Cubic Sb2Hf2O7 from first principles

This crystal was derived from Bi2Sn2O7 (Fd-3m) by replacing Bi by Sb, then replacing Sn by Hf.

How was it computed?
Structure relaxed by PBEsol in our DFT code. Also run on that structure: the hybrid HSE06@PBE (GPAW). Relaxed separately: the machine-learned potential SevenNet-0.

Computing times, on virtual CPUs of a shared Intel Xeon (Granite Rapids) server
Method | k-points | One run
PBEsol (our DFT code) | 4×4×4 | 52 s on 1 CPU
r2SCAN (VASP) | 4×4×4 | not given
HSE06@PBE (GPAW) | 2×2×2 | not given
SevenNet-0 | n/a | under 1 s on 1 CPU
One run is the wall time to compute the 22-atom cell from scratch, at fixed geometry with those k-points, plus any analysis of its bands, orbitals and charges, which differs between methods.

A machine-learned potential finds that this structure, once disturbed, distorts and gains at least 153 meV per atom. Spin-orbit coupling is left out of the properties listed below, though the crystal holds Sb.

Where are the atoms?
{"space_group": "Fd-3m (No. 227, origin choice 1)", "abc_angstrom": [10.536, 10.536, 10.536], "angles": [90, 90, 90], "sites": [["O", "8b", 0, 0, 0.5], ["O", "48f", 0, 0, 0.2106], ["Hf", "16c", 0.125, 0.125, 0.125], ["Sb", "16d", 0.125, 0.125, 0.625]]}

Hf has 6 O at 2.07 Å; Sb has 8 O at 2.28 to 2.54 Å.

What is known of its stability?
At 0 K, PBEsol finds it unstable, with imaginary vibration at the zone centre (down to 216i cm⁻¹).

What does the calculation predict?
Property | Method and value
Band gap (eV) | PBEsol gives 2.16, HSE06@PBE gives 3.29
Formation energy (eV/atom) | PBEsol gives −2.345, SevenNet-0 gives −2.379
Volume per atom (Å³) | PBEsol gives 13.29, SevenNet-0 gives 13.60
Bulk modulus (GPa) | PBEsol gives 163, SevenNet-0 gives 160
Harmonic-mean electron mass (m_e) | PBEsol gives 0.469
Harmonic-mean hole mass (m_e) | PBEsol gives 1.73

In PBEsol the gap is direct; the valence edge is mainly O p and Sb s; the conduction edge is mainly Sb p and Hf d.